Relaxed structures: Cs2KIrF6

In Cs2KIrF6, one Ir atom in 4 was replaced by Cd, Sb or Pb. All runs used one cell of 40 atoms, in which the atoms and the lattice relaxed.

Cs2KIrF6 (Fm-3m), relaxed in r2SCAN:
{"group": "Fm-3m", "cell": {"a": 9.1}, "sites": [["Cs", "8c", 0.25, 0.25, 0.25], ["F", "24e", 0, 0, 0.2782], ["Ir", "4b", 0, 0, 0.5], ["K", "4a", 0, 0, 0]]}

Cs2KIrF6 (Fm-3m), relaxed in r2SCAN+rVV10:
{"group": "Fm-3m", "cell": {"a": 9.022}, "sites": [["Cs", "8c", 0.25, 0.25, 0.25], ["F", "24e", 0, 0, 0.2769], ["Ir", "4b", 0, 0, 0.5], ["K", "4a", 0, 0, 0]]}

Cd substituting for Ir in Cs2KIrF6 (Fm-3m), 1 in 4, spin-polarized, relaxed in r2SCAN:
{"group": "Pm-3m", "cell": {"a": 9.197}, "sites": [["Cd", "1b", 0.5, 0.5, 0.5], ["Cs", "8g", 0.2588, 0.2588, 0.2588], ["F", "6e", 0, 0, 0.2835], ["F", "6f", 0.261, 0.5, 0.5], ["F", "12h", 0, 0.2173, 0.5], ["Ir", "3d", 0, 0, 0.5], ["K", "1a", 0, 0, 0], ["K", "3c", 0, 0.5, 0.5]]}

Cd substituting for Ir in Cs2KIrF6 (Fm-3m), 1 in 4, spin-polarized, relaxed in PBEsol:
{"group": "Pm-3m", "cell": {"a": 9.162}, "sites": [["Cd", "1b", 0.5, 0.5, 0.5], ["Cs", "8g", 0.2594, 0.2594, 0.2594], ["F", "6e", 0, 0, 0.2829], ["F", "6f", 0.2604, 0.5, 0.5], ["F", "12h", 0, 0.2174, 0.5], ["Ir", "3d", 0, 0, 0.5], ["K", "1a", 0, 0, 0], ["K", "3c", 0, 0.5, 0.5]]}

Cd substituting for Ir in Cs2KIrF6 (Fm-3m), 1 in 4, spin-polarized, relaxed in r2SCAN+rVV10:
{"group": "Pm-3m", "cell": {"a": 9.115}, "sites": [["Cd", "1b", 0.5, 0.5, 0.5], ["Cs", "8g", 0.2583, 0.2583, 0.2583], ["F", "6e", 0, 0, 0.2819], ["F", "6f", 0.2603, 0.5, 0.5], ["F", "12h", 0, 0.2187, 0.5], ["Ir", "3d", 0, 0, 0.5], ["K", "1a", 0, 0, 0], ["K", "3c", 0, 0.5, 0.5]]}

Sb substituting for Ir in Cs2KIrF6 (Fm-3m), 1 in 4, relaxed in r2SCAN:
{"group": "R3", "cell": {"a": 13.034, "c": 15.768}, "sites": [["Cs", "3a", 0, 0, 0.2422], ["Cs", "3a", 0, 0, 0.7523], ["Cs", "9b", 0.0063, 0.5047, 0.7487], ["Cs", "9b", 0.172, 0.3449, 0.5855], ["F", "9b", 0.0196, 0.2637, 0.7606], ["F", "9b", 0.0264, 0.7684, 0.7567], ["F", "9b", 0.0726, 0.8832, 0.4422], ["F", "9b", 0.0923, 0.1873, 0.9062], ["F", "9b", 0.0931, 0.6859, 0.9063], ["F", "9b", 0.0995, 0.4126, 0.91], ["F", "9b", 0.136, 0.0532, 0.5735], ["F", "9b", 0.1829, 0.091, 0.0945], ["Ir", "9b", 0.1664, 0.3354, 0.8335], ["K", "3a", 0, 0, 0.9981], ["K", "9b", 0.1701, 0.8278, 0.3305], ["Sb", "3a", 0, 0, 0.4879]]}

Sb substituting for Ir in Cs2KIrF6 (Fm-3m), 1 in 4, relaxed in PBEsol:
{"group": "R3", "cell": {"a": 13.0, "c": 15.672}, "sites": [["Cs", "3a", 0, 0, 0.2422], ["Cs", "3a", 0, 0, 0.7523], ["Cs", "9b", 0.0105, 0.5076, 0.7474], ["Cs", "9b", 0.172, 0.3446, 0.5842], ["F", "9b", 0.018, 0.2677, 0.7617], ["F", "9b", 0.0288, 0.7727, 0.7546], ["F", "9b", 0.061, 0.8765, 0.4409], ["F", "9b", 0.0896, 0.6847, 0.9044], ["F", "9b", 0.0914, 0.1877, 0.9055], ["F", "9b", 0.1041, 0.4159, 0.9111], ["F", "9b", 0.1377, 0.0463, 0.5786], ["F", "9b", 0.1821, 0.0911, 0.0939], ["Ir", "9b", 0.1664, 0.3361, 0.833], ["K", "3a", 0, 0, 0.9968], ["K", "9b", 0.1686, 0.8291, 0.3316], ["Sb", "3a", 0, 0, 0.4923]]}

Sb substituting for Ir in Cs2KIrF6 (Fm-3m), 1 in 4, relaxed in r2SCAN+rVV10:
{"group": "R3", "cell": {"a": 12.913, "c": 15.644}, "sites": [["Cs", "3a", 0, 0, 0.2423], ["Cs", "3a", 0, 0, 0.7517], ["Cs", "9b", 0.006, 0.504, 0.7491], ["Cs", "9b", 0.1722, 0.3451, 0.5861], ["F", "9b", 0.0188, 0.2626, 0.7602], ["F", "9b", 0.025, 0.7674, 0.7567], ["F", "9b", 0.075, 0.8838, 0.4423], ["F", "9b", 0.0919, 0.1862, 0.9067], ["F", "9b", 0.0931, 0.6851, 0.9071], ["F", "9b", 0.0987, 0.4127, 0.9105], ["F", "9b", 0.1366, 0.0544, 0.5722], ["F", "9b", 0.1819, 0.0907, 0.0943], ["Ir", "9b", 0.1665, 0.3353, 0.8337], ["K", "3a", 0, 0, 0.9982], ["K", "9b", 0.1708, 0.8274, 0.3299], ["Sb", "3a", 0, 0, 0.4856]]}

Pb substituting for Ir in Cs2KIrF6 (Fm-3m), 1 in 4, spin-polarized, relaxed in r2SCAN:
40
Lattice="-0.0011 -9.2045 0.0005 -9.2055 -0.0011 -0.0021 -0.0003 -0.0011 -9.4517" pbc="T T T"
F -0.004 -4.585 -7.45
F -4.598 -0.005 -7.452
Cs -6.878 -6.89 -7.184
Cs -2.326 -6.875 -7.174
Cs -6.902 -2.311 -7.178
Cs -2.308 -2.31 -7.166
F -4.628 -4.736 -7.09
F -0.009 -0.002 -6.747
K -4.613 -9.178 -4.73
Ir -0.011 -9.202 -4.729
F -7.272 -8.897 -4.731
F -0.315 -7.256 -4.729
F -3.869 -6.852 -4.724
F -6.862 -5.371 -4.736
K -9.183 -4.61 -4.731
Pb -4.602 -4.58 -4.732
F -2.29 -3.848 -4.724
F -5.4 -2.279 -4.733
F -8.912 -1.945 -4.73
F -1.958 -0.299 -4.729
F -0.01 0.001 -2.711
F -4.652 -4.726 -2.372
Cs -6.877 -6.886 -2.281
Cs -2.327 -6.871 -2.285
Cs -6.897 -2.314 -2.284
Cs -2.306 -2.307 -2.291
F -9.204 -4.586 -2.01
F -4.597 -0.005 -2.009
K -9.205 -9.185 -0.006
F -2.58 -9.178 -0.004
F -4.607 -7.212 -0.005
F -9.181 -6.604 -0.005
F -7.211 -4.577 -0.001
K -4.6 -4.585 -0.004
F -1.998 -4.591 -0.007
Ir -0.001 -4.585 -0.003
F -0.029 -2.565 -0.003
F -4.588 -1.999 -0.004
F -6.617 -0.032 -0.006
Ir -4.598 -0.002 -0.005

Pb substituting for Ir in Cs2KIrF6 (Fm-3m), 1 in 4, spin-polarized, relaxed in r2SCAN+rVV10:
40
Lattice="0.0005 -9.1119 0.0008 -9.1162 0.0005 0.0011 0.003 -0.0007 -9.3553" pbc="T T T"
F -9.11 -4.534 -7.355
F -4.547 -0.006 -7.357
Cs -6.812 -6.837 -7.121
Cs -2.285 -6.798 -7.109
Cs -6.848 -2.282 -7.117
Cs -2.279 -2.271 -7.101
F -4.603 -4.747 -7.013
F -0.013 -0.002 -6.695
K -4.57 -9.056 -4.68
Ir -0.012 -9.109 -4.68
F -7.189 -8.807 -4.68
F -0.307 -7.166 -4.679
F -3.806 -6.747 -4.683
F -6.769 -5.363 -4.678
K -9.066 -4.564 -4.68
Pb -4.554 -4.508 -4.681
F -2.244 -3.799 -4.683
F -5.403 -2.221 -4.677
F -8.834 -1.94 -4.68
F -1.96 -0.289 -4.68
F -0.013 -0.003 -2.666
Cs -2.287 -6.798 -2.253
F -4.594 -4.755 -2.347
Cs -2.28 -2.274 -2.261
Cs -6.813 -6.838 -2.236
Cs -6.849 -2.284 -2.24
F 0.001 -4.532 -2.006
F -4.551 -0.005 -2.005
F -2.538 -9.084 -0.003
K 0.001 -9.084 -0.002
F -4.553 -7.123 -0.002
F -9.087 -6.545 -0.002
Ir -9.115 -4.532 -0.002
F -7.122 -4.529 -0.004
K -4.554 -4.534 -0.002
F -1.993 -4.533 -0.002
F -0.032 -2.517 -0.003
F -4.545 -1.994 -0.004
F -6.567 -0.035 -0.003
Ir -4.551 0 -0.003
